Relaxed structures from a DFT study of interstitial As in CdS (F-43m)

They can include metastable forms and reference structures, such as a clean host or a free molecule. Learned potentials proposed many of the starting structures, and made any amorphous part.

A periodic cell (AsCd27S27, charge -1), relaxed in r2SCAN:
55
Lattice="-8.8163 0 8.8163 0 8.8163 8.8163 -8.8163 8.8163 0" pbc="T T T"
Cd -5.902 5.889 0.015
Cd -8.8 5.922 2.914
Cd -3.009 5.931 2.964
Cd -9.281 11.718 3.402
S -7.345 7.442 4.325
S -4.4 4.354 4.4
S -10.584 10.003 4.717
Cd -5.783 6.061 5.675
Cd -0.036 5.939 5.949
Cd -5.931 11.706 5.934
Cd -8.856 8.631 5.989
Cd -11.868 11.742 5.989
S -7.23 4.515 6.978
S -4.337 7.4 7.276
S -10.281 13.172 7.342
S -13.245 10.107 7.38
S -7.363 10.165 7.382
S -10.207 7.062 7.487
Cd -5.436 3.304 8.396
Cd -8.781 0.187 8.716
Cd -2.723 6.078 8.721
Cd -11.665 8.675 8.797
Cd -5.902 8.681 8.842
Cd -8.804 11.712 8.808
Cd -8.682 5.409 8.928
Cd -3.002 11.705 8.866
S -7.149 3.418 10.132
S -12.852 13.372 10.179
S -7.332 7.158 10.277
S -13.256 7.362 10.298
S -10.242 10.187 10.265
S -4.441 10.164 10.306
S -7.351 13.189 10.29
S -10.19 16.278 10.281
S -10.483 4.324 10.438
As -16.627 10.194 10.735
Cd -8.764 8.687 11.694
Cd -14.62 8.983 11.708
Cd -5.872 11.712 11.74
Cd -11.652 11.77 11.682
Cd -14.795 14.255 11.654
Cd -11.859 17.456 11.797
S -10.301 7.35 13.234
S -7.326 10.181 13.173
S -13.169 10.398 13.213
S -10.253 13.248 13.19
S -13.346 15.896 13.169
S -16.321 13.15 13.428
Cd -11.72 8.922 14.641
Cd -8.749 11.763 14.574
Cd -14.676 17.506 14.611
Cd -11.768 14.644 14.72
S -10.293 10.405 16.088
S -13.269 13.179 16.207
S -16.178 16.187 16.193

A periodic cell (AsCd27S27, charge +1), relaxed in r2SCAN:
55
Lattice="-8.8163 0 8.8163 0 8.8163 8.8163 -8.8163 8.8163 0" pbc="T T T"
Cd -3.104 3.129 0.088
Cd -5.78 5.814 0.105
As -8.191 8.076 0.604
Cd -8.834 11.707 2.946
Cd -5.827 2.932 2.996
Cd -8.748 5.814 3.037
Cd -5.836 8.711 2.975
Cd -11.779 8.851 3.026
S -4.353 4.399 4.455
S -7.309 7.306 4.476
S -10.255 10.266 4.454
Cd -8.749 3.1 5.739
Cd -3.141 8.766 5.669
Cd -11.774 5.909 5.867
Cd -5.822 5.86 5.939
Cd -8.79 8.798 5.918
Cd -14.602 8.872 5.86
Cd -11.678 11.783 5.924
Cd -5.926 11.77 5.862
S -10.283 7.32 7.348
S -7.344 4.389 7.369
S -4.356 7.362 7.383
S -13.152 10.278 7.364
S -7.33 10.282 7.364
S -10.227 13.248 7.399
Cd -8.806 5.898 8.822
Cd -11.709 8.803 8.84
Cd -5.863 8.838 8.83
Cd -14.672 11.72 8.768
Cd -8.78 11.751 8.853
Cd -11.755 14.664 8.852
S -10.249 4.385 10.291
S -13.136 7.308 10.333
S -7.348 7.365 10.283
S -16.113 10.203 10.3
S -10.269 10.286 10.306
S -4.374 10.283 10.306
S -13.279 13.204 10.259
S -7.305 13.191 10.34
S -10.378 16.038 10.498
Cd -5.902 5.881 11.732
Cd -11.776 11.773 11.707
Cd -11.671 5.86 11.818
Cd -8.798 8.842 11.766
S -13.336 10.34 13.114
S -16.191 13.207 13.178
S -10.352 13.262 13.171
S -13.257 16.147 13.207
S -10.234 7.366 13.285
S -7.332 10.285 13.264
Cd -17.58 14.679 14.713
S -10.892 10.871 15.585
S -13.299 13.275 16.108
S -15.94 16.067 16.111
Cd -9.69 9.39 16.865

A periodic cell (AsCd27S27, charge +3), relaxed in r2SCAN:
55
Lattice="-8.8163 0 8.8163 0 8.8163 8.8163 -8.8163 8.8163 0" pbc="T T T"
Cd -0.044 0.049 0.046
Cd -2.845 2.869 0.041
Cd -5.958 5.956 0.032
Cd -2.793 0.132 2.79
Cd -0.063 2.855 2.828
Cd -8.75 5.889 2.921
Cd -5.896 8.754 2.927
Cd -5.88 2.98 2.984
Cd -2.977 5.895 2.98
S -4.425 4.427 4.427
S -7.366 7.353 4.438
S -10.288 10.314 4.431
Cd -8.745 2.907 5.887
Cd -2.983 2.983 5.881
Cd -5.889 5.891 5.891
Cd -14.756 8.817 5.946
Cd -8.828 8.82 5.862
Cd -2.922 8.753 5.897
Cd -11.208 6.018 5.961
Cd -0.021 5.951 5.958
Cd -6.018 11.216 6.003
S -13.223 10.264 7.305
S -10.279 13.217 7.312
S -7.354 4.413 7.359
S -4.431 7.35 7.368
S -10.228 7.514 7.538
S -7.535 10.204 7.543
Cd -5.885 2.908 8.748
Cd -8.807 5.849 8.815
Cd -2.915 5.887 8.75
Cd -5.854 8.816 8.828
Cd -11.857 8.922 8.924
Cd -8.922 11.854 8.925
S -7.526 7.513 10.235
S -13.215 13.203 10.219
S -10.306 4.431 10.3
S -13.232 7.308 10.285
S -16.13 10.287 10.299
S -4.426 10.317 10.287
S -7.311 13.218 10.286
S -10.292 16.124 10.296
S -10.351 10.34 10.358
Cd -5.956 6.013 11.218
Cd -11.8 11.788 11.8
Cd -8.919 8.921 11.859
S -10.277 7.305 13.237
S -13.229 10.21 13.234
S -7.298 10.261 13.229
S -10.216 13.201 13.221
S -13.322 15.9 13.336
S -15.926 13.313 13.359
As -13.662 13.636 13.675
S -13.354 13.319 15.939
S -10.295 10.287 16.135
S -16.213 16.208 16.219

A periodic cell (AsCd27S27, atomic moments summing to 0.6 μB), relaxed in r2SCAN:
55
Lattice="-8.8163 0 8.8163 0 8.8163 8.8163 -8.8163 8.8163 0" pbc="T T T"
Cd -0.11 2.799 2.863
Cd -5.794 2.979 2.936
Cd -8.743 5.875 2.932
S -4.316 4.415 4.414
S -7.267 7.324 4.404
S -10.337 10.164 4.409
S -8.411 12.818 5.196
Cd -8.748 8.818 5.849
Cd -5.819 0.084 5.895
Cd -8.748 2.974 5.895
Cd -5.789 5.888 5.883
Cd -11.659 11.776 5.891
Cd -0.217 6.212 6.113
S -10.242 7.341 7.304
S -7.258 10.265 7.309
S -7.255 4.41 7.36
S -4.335 7.343 7.371
S -13.165 10.323 7.37
S -10.389 13.277 7.5
Cd -8.729 11.808 8.712
Cd -11.669 2.958 8.822
Cd -8.761 5.897 8.764
Cd -11.698 8.814 8.79
Cd -5.785 8.882 8.772
Cd -17.557 8.825 8.856
Cd -14.616 11.788 8.868
Cd -11.79 14.725 8.951
S -13.151 7.302 10.237
S -7.38 7.499 10.167
S -10.224 10.337 10.187
S -10.206 4.428 10.262
S -16.08 10.249 10.304
S -4.339 10.309 10.278
S -7.285 13.212 10.267
S -10.213 16.167 10.305
S -13.195 13.249 10.367
Cd -5.883 6.202 11.631
Cd -11.683 5.882 11.749
Cd -14.595 8.771 11.744
Cd -8.778 8.963 11.715
Cd -11.667 11.755 11.724
Cd -11.755 17.591 11.722
As -15.417 12.842 12.752
S -10.22 7.423 13.128
S -12.952 10.08 13.151
S -7.28 10.331 13.222
S -10.217 13.216 13.216
S -13.198 16.201 13.259
Cd -14.352 11.487 14.725
Cd -11.712 14.688 14.654
Cd -11.604 8.758 14.771
S -13.137 13.19 16.147
S -10.183 10.288 16.193
S -16.066 16.206 16.195
Cd -14.629 14.651 17.604

A periodic cell (AsCd27S27, charge +2, atomic moments summing to 0.6 μB), relaxed in r2SCAN:
55
Lattice="-8.8163 0 8.8163 0 8.8163 8.8163 -8.8163 8.8163 0" pbc="T T T"
As -7.787 8.072 0.656
Cd -0.049 2.949 2.947
Cd -5.851 3.019 2.925
Cd -8.8 5.863 2.964
Cd -3.166 0.077 3.143
S -4.341 4.438 4.391
S -7.332 7.367 4.37
S -10.257 10.255 4.384
Cd -5.777 0.22 5.829
Cd -8.752 3.007 5.819
Cd -2.818 3.024 5.84
Cd -11.727 5.92 5.845
Cd -5.852 5.901 5.826
Cd -8.784 8.818 5.881
Cd -5.937 11.764 5.866
S -7.326 4.435 7.306
S -10.257 7.339 7.316
S -4.391 7.365 7.334
S -13.068 10.332 7.316
S -7.344 10.288 7.345
S -10.237 13.289 7.394
Cd -5.822 2.948 8.634
Cd -11.838 3.092 8.826
Cd -3.158 5.688 8.777
Cd -8.776 5.917 8.782
Cd -11.655 8.836 8.803
Cd -5.875 8.844 8.808
Cd -1.514 8.784 8.847
Cd -8.778 11.768 8.82
Cd -14.491 5.802 8.875
S -16.077 10.174 10.125
S -10.222 4.399 10.243
S -13.09 7.349 10.295
S -7.338 7.37 10.264
S -10.251 10.319 10.286
S -4.392 10.318 10.269
S -13.369 13.113 10.322
S -7.324 13.276 10.258
S -10.74 15.926 10.553
Cd -5.942 5.888 11.738
Cd -8.778 8.859 11.726
Cd -11.732 11.783 11.717
Cd -11.63 5.884 11.774
Cd -14.55 8.772 11.805
S -10.211 7.394 13.249
S -7.324 10.34 13.188
S -13.257 10.367 13.181
S -16.216 13.225 13.221
S -10.293 13.224 13.213
S -13.361 16.119 13.31
Cd -11.858 8.809 14.541
Cd -8.809 5.916 14.719
S -10.492 10.449 15.986
S -13.236 13.242 16.063
S -15.959 16.282 16.208

A periodic cell (AsCd27S27, charge +3), relaxed in r2SCAN:
55
Lattice="-8.8163 0 8.8163 0 8.8163 8.8163 -8.8163 8.8163 0" pbc="T T T"
Cd -8.551 6.243 2.624
Cd -5.705 2.923 2.938
Cd -0.122 2.948 2.943
Cd -2.994 5.908 2.916
Cd -5.988 8.866 2.946
S -4.406 4.419 4.413
S -10.34 10.252 4.418
S -7.325 7.303 4.451
Cd -8.883 8.787 5.833
Cd -5.924 0.014 5.92
Cd -2.976 2.923 5.857
Cd -5.904 5.785 5.91
Cd -0.172 5.981 5.871
Cd -3.103 8.769 5.916
Cd -6.083 11.998 5.991
S -7.24 10.137 7.214
S -7.413 4.312 7.326
S -10.305 7.271 7.292
S -10.351 13.219 7.331
S -4.435 7.197 7.399
S -13.269 10.297 7.353
Cd -8.716 11.708 8.421
Cd -11.767 8.796 8.723
Cd -8.882 5.801 8.788
Cd -14.65 6.112 8.752
Cd -5.892 8.725 8.815
Cd -0.15 8.83 8.822
Cd -14.794 11.671 8.847
Cd -3.034 11.775 8.885
Cd -11.812 14.546 8.889
S -9.953 10.14 10.021
S -7.29 7.152 10.217
S -7.327 13.186 10.218
S -10.369 4.417 10.29
S -13.243 7.47 10.327
S -4.452 10.199 10.266
S -16.3 10.26 10.304
S -10.419 16.115 10.283
S -13.266 13.008 10.534
Cd -8.959 11.84 11.632
Cd -8.762 8.544 11.668
Cd -2.99 8.821 11.792
As -12.089 11.43 11.805
Cd -14.783 14.64 11.878
S -7.448 10.31 13.142
S -10.755 12.837 13.107
S -10.415 7.438 13.196
S -13.319 16.177 13.224
S -13.472 10.419 13.347
S -16.364 13.267 13.256
Cd -11.939 14.773 14.754
Cd -8.915 11.584 14.88
S -10.493 10.229 16.209
S -13.296 13.27 16.243
S -16.283 16.215 16.158

A periodic cell (AsCd27S27, charge +3), relaxed in r2SCAN:
55
Lattice="-8.8163 0 8.8163 0 8.8163 8.8163 -8.8163 8.8163 0" pbc="T T T"
Cd -5.989 8.881 3.015
Cd -8.724 11.629 3.06
Cd -3.037 5.931 3.239
S -7.379 7.317 4.41
S -10.347 10.286 4.401
S -4.475 4.349 4.452
Cd -6.073 11.597 5.71
Cd -8.771 8.884 5.8
Cd -2.966 2.948 5.91
Cd -5.899 5.881 5.895
Cd -0.073 5.859 5.925
Cd -2.984 8.783 5.913
S -7.344 4.353 7.321
S -10.278 7.333 7.33
S -13.283 10.279 7.322
S -4.439 7.32 7.359
S -7.365 10.28 7.382
S -10.326 13.201 7.365
Cd -5.879 2.947 8.821
As -11.772 5.879 8.829
Cd -8.549 5.946 8.755
Cd -2.969 5.871 8.822
Cd -5.883 8.79 8.815
Cd -11.789 9.038 8.83
Cd -2.924 11.389 8.848
Cd -8.874 11.761 8.817
Cd -8.854 17.578 8.831
Cd -6.192 14.74 8.898
S -10.438 4.506 10.167
S -13.28 7.321 10.324
S -7.344 7.376 10.342
S -4.472 10.226 10.346
S -16.204 10.28 10.255
S -10.278 10.278 10.327
S -13.243 13.202 10.281
S -7.4 13.153 10.328
S -10.312 16.132 10.292
Cd -5.861 5.866 11.719
Cd -11.785 11.765 11.729
Cd -8.854 14.683 11.742
Cd -11.77 17.585 11.749
Cd -8.829 8.83 11.793
Cd -5.917 11.733 11.782
S -13.219 10.276 13.236
S -7.367 10.27 13.235
S -10.272 13.159 13.198
S -16.201 13.271 13.219
S -13.286 16.171 13.215
S -10.275 7.367 13.266
Cd -11.701 14.741 14.421
Cd -5.921 8.828 14.681
Cd -8.818 11.738 14.681
S -10.248 10.218 16.12
S -16.205 16.168 16.124
S -13.08 13.313 16.34

A periodic cell (AsCd27S27, charge +2, atomic moments summing to 0.6 μB), relaxed in r2SCAN:
55
Lattice="-8.8163 0 8.8163 0 8.8163 8.8163 -8.8163 8.8163 0" pbc="T T T"
Cd -5.841 2.914 2.945
Cd -0.03 2.942 2.965
Cd -2.885 5.769 2.994
Cd -11.733 8.799 2.959
Cd -6.22 8.778 2.97
S -4.409 4.385 4.426
S -10.268 10.258 4.425
S -7.391 7.253 4.491
Cd -8.783 2.894 5.922
Cd -5.857 5.819 5.927
Cd -11.76 5.88 5.884
Cd -8.811 8.822 5.891
Cd -11.718 11.761 5.854
Cd -2.916 8.757 5.985
Cd -5.977 11.858 5.985
S -10.217 7.271 7.336
S -13.241 10.303 7.3
S -10.282 13.229 7.344
S -7.338 4.365 7.375
S -4.434 7.323 7.37
S -7.328 10.259 7.371
Cd -11.687 8.836 8.52
Cd -8.712 11.857 8.732
Cd -5.969 14.636 8.736
Cd -2.926 5.9 8.805
Cd -0.048 8.793 8.807
Cd -14.693 11.713 8.825
Cd -8.773 5.833 8.859
Cd -5.852 8.816 8.858
Cd -2.95 11.727 8.852
S -13.277 13.259 10.243
S -10.278 4.382 10.282
S -13.205 7.326 10.321
S -7.336 7.332 10.284
S -16.224 10.298 10.259
S -10.21 10.289 10.256
S -4.387 10.256 10.315
S -7.319 13.222 10.323
S -10.284 16.136 10.3
As -12.114 9.196 11.432
Cd -11.742 12.068 11.736
Cd -5.885 5.911 11.777
Cd -8.71 8.784 11.792
Cd -8.837 14.681 11.755
S -10.276 7.343 13.23
S -7.329 10.287 13.235
S -16.165 13.222 13.215
S -13.204 16.14 13.234
S -13.294 10.233 13.273
S -10.239 13.215 13.294
Cd -5.867 8.797 14.658
Cd -17.616 14.692 14.695
S -10.3 10.284 16.176
S -13.201 13.22 16.192
S -16.167 16.184 16.155

A periodic cell (AsCd27S27, charge +2, atomic moments summing to 0.6 μB), relaxed in r2SCAN:
55
Lattice="-8.8163 0 8.8163 0 8.8163 8.8163 -8.8163 8.8163 0" pbc="T T T"
Cd -2.998 5.807 2.882
Cd -5.922 8.798 2.896
Cd -11.577 8.796 3.017
S -4.432 4.303 4.327
S -7.34 7.287 4.367
S -10.17 10.312 4.457
Cd -2.996 2.871 5.821
Cd -5.922 5.764 5.773
Cd -8.835 8.692 5.825
Cd -5.918 0.037 5.891
S -4.192 7.068 7.125
S -6.954 9.861 7.245
S -7.384 4.417 7.327
S -10.359 7.404 7.347
S -13.273 10.311 7.348
S -10.288 13.14 7.255
Cd -8.863 5.923 8.708
Cd -4.94 8.744 8.665
Cd -11.596 3.04 8.773
Cd -5.942 2.952 8.8
Cd -11.877 8.824 8.817
Cd -11.676 14.594 8.827
Cd -9.302 12.045 9.185
As -7.505 9.782 9.417
S -7.387 7.575 10.109
S -10.183 4.466 10.289
S -13.262 7.308 10.292
S -16.18 10.268 10.263
S -4.143 10.334 10.34
S -7.368 13.189 10.26
S -13.309 13.279 10.256
S -10.268 16.115 10.258
S -10.539 10.27 10.453
Cd -5.898 11.672 11.682
Cd -17.579 11.769 11.735
Cd -8.834 14.67 11.766
Cd -14.636 14.781 11.788
Cd -9.012 8.832 11.944
Cd -11.986 11.838 11.876
S -10.315 7.188 13.217
S -7.387 10.271 13.195
S -10.349 13.232 13.222
S -16.119 13.261 13.194
S -13.219 16.251 13.221
S -13.322 10.226 13.274
Cd -11.689 8.806 14.587
Cd -8.845 11.781 14.663
Cd -14.619 11.87 14.676
Cd -17.581 14.675 14.716
Cd -11.801 14.727 14.687
S -10.293 10.258 16.112
S -13.211 13.242 16.211
S -16.18 16.17 16.154
Cd -8.836 8.827 17.614
Cd -14.735 14.724 17.618

A periodic cell (AsCd27S27, charge +1), relaxed in r2SCAN:
55
Lattice="-8.8163 0 8.8163 0 8.8163 8.8163 -8.8163 8.8163 0" pbc="T T T"
Cd -5.899 8.805 2.941
S -10.311 10.321 4.035
S -4.333 4.285 4.217
S -7.361 7.317 4.415
As -3.541 2.188 4.895
Cd -8.909 8.878 5.733
Cd -5.857 5.802 5.804
Cd -5.816 0.098 5.867
S -4.425 7.302 7.24
S -10.356 7.427 7.243
S -7.441 10.303 7.228
Cd -11.699 11.742 7.217
S -7.357 4.388 7.274
S -10.088 13.456 7.667
S -13.517 10.098 7.861
Cd -8.823 5.964 8.64
Cd -5.971 8.78 8.628
Cd -3.031 6.03 8.902
Cd -8.688 11.717 8.917
Cd -6.114 3.041 9.006
Cd -11.749 8.651 8.977
S -10.289 4.454 10.088
S -4.482 10.243 10.072
S -7.379 7.353 10.203
S -10.29 10.276 10.276
S -13.268 13.266 10.292
S -7.302 13.272 10.299
S -10.228 16.176 10.264
S -13.268 7.23 10.386
S -16.274 10.249 10.385
Cd -3.07 8.735 11.517
Cd -8.799 3.159 11.621
Cd -5.942 11.644 11.601
Cd -11.625 5.86 11.687
Cd -5.928 5.952 11.749
Cd -8.81 8.799 11.739
Cd -11.788 11.768 11.721
Cd -8.833 14.684 11.75
S -10.284 7.333 13.21
S -13.246 10.287 13.189
S -7.359 10.277 13.198
S -10.314 13.217 13.19
S -16.19 13.269 13.212
S -13.235 16.194 13.19
Cd -11.767 8.834 14.637
Cd -8.856 11.744 14.636
Cd -14.713 11.774 14.637
Cd -11.794 14.694 14.631
Cd -8.795 5.94 14.689
S -10.29 10.262 16.112
S -13.262 13.24 16.102
S -16.128 16.208 16.121
Cd -11.786 11.754 17.516
Cd -8.801 8.839 17.577
Cd -14.701 14.725 17.579

A periodic cell (AsCd27S27, charge +1), relaxed in r2SCAN:
55
Lattice="-8.8163 0 8.8163 0 8.8163 8.8163 -8.8163 8.8163 0" pbc="T T T"
Cd -5.953 5.934 0.121
Cd -8.817 8.839 0.076
Cd -8.583 5.977 2.865
Cd -8.823 11.708 2.922
Cd -5.827 2.91 2.957
S -4.355 4.376 4.398
S -7.127 7.382 4.374
S -10.27 10.253 4.417
As -10.732 6.512 5.156
Cd -8.648 8.855 5.768
Cd -5.978 11.623 5.842
Cd -5.759 5.882 5.881
Cd -11.702 11.766 5.875
Cd -6.088 0.22 5.974
Cd -8.714 2.922 6.088
S -10.093 7.259 7.263
S -13.161 10.251 7.333
S -7.152 4.371 7.401
S -4.342 7.348 7.378
S -7.351 10.231 7.402
S -10.253 13.22 7.354
Cd -8.76 5.7 8.802
Cd -11.698 8.771 8.756
Cd -5.828 8.8 8.838
Cd -8.817 11.748 8.817
Cd -2.95 11.739 8.838
Cd -11.69 14.706 8.826
Cd -14.532 11.72 8.901
S -7.472 7.371 10.156
S -10.286 4.365 10.283
S -13.128 7.324 10.254
S -16.088 10.278 10.306
S -10.309 10.281 10.272
S -4.372 10.25 10.309
S -7.317 13.149 10.297
S -10.253 16.143 10.337
S -13.135 13.257 10.365
Cd -6.077 5.827 11.555
Cd -8.825 8.825 11.743
Cd -14.509 8.882 11.721
Cd -11.705 5.867 11.774
Cd -11.642 11.825 11.822
Cd -11.768 17.572 11.822
S -13.808 16.476 12.953
S -10.249 7.339 13.233
S -7.464 10.394 13.193
S -16.171 13.191 13.212
S -13.112 10.34 13.259
S -9.967 13.251 13.277
Cd -13.119 14.717 14.59
Cd -11.698 8.808 14.715
Cd -17.607 14.698 14.703
S -10.274 10.283 16.218
S -16.178 16.178 16.209
S -13.493 13.067 16.316

A periodic cell (AsCd27S27, atomic moments summing to 0.6 μB), relaxed in r2SCAN:
55
Lattice="-8.8163 0 8.8163 0 8.8163 8.8163 -8.8163 8.8163 0" pbc="T T T"
Cd -2.792 0.247 2.797
Cd -0.124 2.877 2.908
Cd -5.904 3.046 2.951
Cd -5.934 8.831 2.955
S -4.436 4.465 4.442
S -7.396 7.349 4.431
S -10.337 10.324 4.513
Cd -2.94 3.077 5.926
Cd -5.922 5.919 5.916
Cd -8.847 8.819 5.911
Cd -2.978 8.822 5.905
Cd -5.933 11.746 5.9
Cd -8.83 14.691 5.904
Cd -5.872 0.432 5.993
Cd -8.842 2.944 5.972
Cd -11.663 5.742 5.96
S -7.394 4.45 7.395
S -4.43 7.342 7.394
S -10.34 7.354 7.376
S -7.384 10.264 7.398
S -10.286 13.266 7.429
S -13.158 10.458 7.491
Cd -5.987 2.969 8.875
Cd -8.873 5.918 8.861
Cd -11.785 8.832 8.871
Cd -5.909 8.8 8.854
Cd -2.973 11.749 8.85
Cd -8.841 11.757 8.864
Cd -11.804 14.704 8.895
S -10.237 16.176 10.232
S -10.347 4.423 10.303
S -7.374 7.334 10.342
S -13.278 7.355 10.3
S -16.232 10.261 10.295
S -10.285 10.262 10.339
S -4.487 10.326 10.306
S -13.262 13.143 10.291
S -7.38 13.263 10.291
Cd -6.06 5.661 11.7
Cd -11.787 5.931 11.772
Cd -8.815 8.822 11.833
Cd -11.781 11.733 11.79
Cd -8.872 14.706 11.777
S -12.453 15.721 12.489
S -7.399 10.406 13.218
S -16.338 13.061 13.247
S -10.24 13.129 13.243
S -10.307 7.347 13.266
S -13.27 10.267 13.251
As -14.122 15.751 14.008
S -10.334 10.28 16.198
S -13.259 13.163 16.217
S -16.208 16.183 16.169
Cd -8.828 8.801 17.592
Cd -14.739 14.726 17.614

A periodic cell (AsCd27S27, atomic moments summing to 0.5 μB), relaxed in r2SCAN:
55
Lattice="-8.8163 0 8.8163 0 8.8163 8.8163 -8.8163 8.8163 0" pbc="T T T"
Cd -2.943 2.943 0.002
Cd -2.947 0.014 2.946
Cd -5.865 8.785 2.922
Cd -8.841 5.889 2.981
Cd -8.782 11.715 2.99
S -4.452 4.453 4.383
S -7.312 7.356 4.369
S -10.341 10.323 4.432
Cd -2.932 3.102 5.832
Cd -8.705 8.991 5.766
Cd -5.928 11.723 5.848
Cd -5.925 5.887 5.893
Cd -14.686 8.842 5.9
S -9.651 6.878 6.703
S -13.321 10.503 7.248
S -7.308 4.32 7.342
S -4.432 7.357 7.337
S -10.278 13.311 7.341
S -7.369 10.325 7.4
As -11.294 6.986 8.366
Cd -11.696 9.426 8.748
Cd -8.814 0.013 8.821
Cd -14.663 5.884 8.828
Cd -2.951 5.941 8.826
Cd -5.884 8.827 8.817
Cd -8.767 11.92 8.813
Cd -8.726 5.723 8.898
Cd -14.725 11.793 8.904
S -13.26 7.326 10.331
S -7.378 7.354 10.274
S -16.162 10.265 10.309
S -4.422 10.281 10.295
S -13.249 13.29 10.298
S -7.318 13.276 10.333
S -10.281 16.179 10.31
S -10.264 4.301 10.357
S -10.195 10.506 10.375
Cd -11.761 5.872 11.728
Cd -8.854 8.837 11.731
Cd -5.906 5.936 11.775
Cd -11.857 11.795 11.775
Cd -5.893 11.753 11.768
S -10.304 7.355 13.198
S -13.254 10.267 13.222
S -7.354 10.258 13.218
S -10.292 13.138 13.178
S -16.171 13.248 13.232
S -13.223 16.174 13.25
Cd -11.846 14.547 14.599
Cd -8.797 5.96 14.678
Cd -11.766 8.827 14.683
Cd -8.823 11.735 14.687
S -13.295 13.126 16.147
S -10.295 10.269 16.168
S -16.134 16.176 16.185

A periodic cell (AsCd27S27, charge -1), relaxed in r2SCAN:
55
Lattice="-8.8163 0 8.8163 0 8.8163 8.8163 -8.8163 8.8163 0" pbc="T T T"
Cd -0.354 0.388 0.418
Cd -2.85 0.015 2.864
Cd -2.922 5.869 2.967
Cd -0.11 3.29 3.288
S -7.335 7.278 4.317
S -4.402 4.369 4.382
S -10.284 10.273 4.417
Cd -5.917 5.811 5.837
Cd -8.777 8.77 5.803
Cd -3.054 8.817 5.79
Cd -2.899 2.97 5.863
Cd -0.129 6.102 6.07
S -13.1 10.245 7.22
S -7.34 4.283 7.306
S -10.226 7.25 7.262
S -4.44 7.285 7.297
S -7.319 10.246 7.277
S -10.297 13.217 7.365
S -15.741 8.625 8.563
Cd -11.744 8.723 8.716
Cd -14.877 11.366 8.714
Cd -11.676 2.879 8.833
Cd -8.781 5.798 8.771
Cd -3.06 5.781 8.815
Cd -5.881 8.783 8.775
Cd -8.793 11.717 8.757
S -13.331 13.013 10.137
S -13.118 7.223 10.246
S -7.319 7.271 10.242
S -10.259 10.197 10.195
S -4.392 10.239 10.248
S -7.292 13.147 10.225
S -10.33 16.044 10.239
S -10.29 4.412 10.291
S -16.331 10.65 10.704
Cd -14.837 8.72 11.437
Cd -11.795 11.666 11.642
Cd -8.79 8.772 11.701
Cd -5.863 11.723 11.726
Cd -14.661 14.555 11.663
Cd -8.787 14.621 11.671
S -13.31 10.163 13.042
S -13.011 15.99 12.973
S -10.229 13.063 13.095
S -10.312 7.373 13.2
S -7.285 10.207 13.157
S -16.112 13.421 13.418
Cd -14.399 17.583 14.39
Cd -8.789 11.638 14.642
Cd -14.661 11.69 14.558
Cd -11.659 14.581 14.584
As -15.611 15.849 15.823
S -13.024 12.989 16.014
S -10.343 10.217 16.08
Cd -14.438 14.418 17.583

A periodic cell (AsCd27S27, charge -1), relaxed in r2SCAN:
55
Lattice="-8.8163 0 8.8163 0 8.8163 8.8163 -8.8163 8.8163 0" pbc="T T T"
Cd -3.074 5.903 2.836
Cd -5.806 2.865 3.011
Cd -5.942 8.86 3.021
S -10.204 10.202 4.26
S -4.396 4.399 4.412
S -7.406 7.289 4.44
Cd -2.773 2.952 5.673
Cd -5.656 0.226 5.803
Cd -5.894 5.857 5.888
Cd -8.882 8.781 5.903
Cd -3.148 8.929 5.868
Cd -6.511 12.07 6.176
S -7.391 4.393 7.353
S -10.405 7.341 7.363
S -4.384 7.26 7.364
S -13.116 10.42 7.353
S -8.505 13.642 7.386
S -7.437 10.108 7.499
As -10.45 12.602 7.782
Cd -3.059 11.785 8.749
Cd -5.891 2.938 8.817
Cd -8.874 5.899 8.786
Cd -5.814 8.731 8.813
Cd -11.712 14.559 8.774
Cd -6.215 14.666 8.8
Cd -11.906 8.788 8.857
Cd -8.822 11.305 9.324
S -10.388 4.427 10.221
S -16.187 10.259 10.241
S -10.218 16.087 10.184
S -13.453 7.315 10.267
S -7.405 7.355 10.272
S -4.395 10.237 10.279
S -13.257 13.187 10.317
S -7.375 13.063 10.497
S -10.564 10.028 10.628
Cd -8.838 2.973 11.61
Cd -11.665 17.557 11.622
Cd -5.81 5.951 11.655
Cd -8.882 14.635 11.788
Cd -8.83 8.722 11.863
Cd -11.992 11.704 11.939
S -16.191 13.322 12.958
S -10.52 7.377 13.224
S -7.386 10.276 13.238
S -13.184 16.214 13.161
S -10.398 13.205 13.266
S -13.563 10.403 13.433
Cd -8.589 6.341 14.312
Cd -8.876 11.76 14.694
Cd -11.888 14.683 14.72
S -10.376 10.29 16.144
S -15.963 16.495 16.051
S -13.393 13.26 16.19
Cd -8.822 8.831 17.535
